Relaxed structures: MgZnO2

The Mg and Zn atoms of MgZnO2 were arranged in different patterns on the sites that they share. All patterns used one cell of 12 atoms with 6 of these sites, and the atoms and the lattice relaxed.

MgZnO2 (Cm), Cm order with 56% unlike pairs, relaxed in PBEsol (VASP):
{"group": "Cm", "cell": {"a": 11.716, "b": 3.269, "c": 7.656, "beta": 103.98}, "sites": [["Mg", "2a", 0.1096, 0, 0.2191], ["Mg", "2a", 0.2239, 0.5, 0.9427], ["Mg", "2a", 0.2795, 0.5, 0.5516], ["O", "2a", 0.0972, 0.5, 0.0729], ["O", "2a", 0.1524, 0.5, 0.6819], ["O", "2a", 0.259, 0, 0.4052], ["O", "2a", 0.3161, 0, 0.0161], ["O", "2a", 0.4278, 0.5, 0.7401], ["O", "2a", 0.4828, 0.5, 0.35], ["Zn", "2a", 0.057, 0, 0.612], ["Zn", "2a", 0.3873, 0, 0.2779], ["Zn", "2a", 0.4469, 0, 0.8911]]}

MgZnO2 (Cm), Cm order with 50% unlike pairs, relaxed in PBEsol (VASP):
{"group": "Cm", "cell": {"a": 11.761, "b": 3.269, "c": 7.621, "beta": 103.83}, "sites": [["Mg", "2a", 0.0573, 0, 0.6133], ["Mg", "2a", 0.1079, 0, 0.2175], ["Mg", "2a", 0.2789, 0.5, 0.5541], ["O", "2a", 0.0922, 0.5, 0.0718], ["O", "2a", 0.1501, 0.5, 0.6796], ["O", "2a", 0.2562, 0, 0.4059], ["O", "2a", 0.314, 0, 0.0164], ["O", "2a", 0.428, 0.5, 0.7375], ["O", "2a", 0.4816, 0.5, 0.3512], ["Zn", "2a", 0.2196, 0.5, 0.9413], ["Zn", "2a", 0.3859, 0, 0.2793], ["Zn", "2a", 0.4428, 0, 0.8876]]}

MgZnO2 (Cm), relaxed in PBEsol (VASP):
{"group": "Cm", "cell": {"a": 5.659, "b": 3.267, "c": 5.13, "beta": 90.0}, "sites": [["Mg", "2a", 0.3358, 0, 0.497], ["O", "2a", 0.1691, 0.5, 0.3899], ["O", "2a", 0.3359, 0, 0.8847], ["Zn", "2a", 0.1692, 0.5, 0.0039]]}

MgZnO2 (Cm), Cm order with 44% unlike pairs, relaxed in PBEsol (VASP):
{"group": "Cm", "cell": {"a": 11.767, "b": 3.268, "c": 7.621, "beta": 103.88}, "sites": [["Mg", "2a", 0.111, 0, 0.2205], ["Mg", "2a", 0.221, 0.5, 0.9405], ["Mg", "2a", 0.3904, 0, 0.2794], ["O", "2a", 0.0944, 0.5, 0.0725], ["O", "2a", 0.1465, 0.5, 0.6807], ["O", "2a", 0.2612, 0, 0.4035], ["O", "2a", 0.3127, 0, 0.0188], ["O", "2a", 0.4247, 0.5, 0.7404], ["O", "2a", 0.4828, 0.5, 0.3461], ["Zn", "2a", 0.0521, 0, 0.6079], ["Zn", "2a", 0.275, 0.5, 0.553], ["Zn", "2a", 0.4427, 0, 0.8922]]}
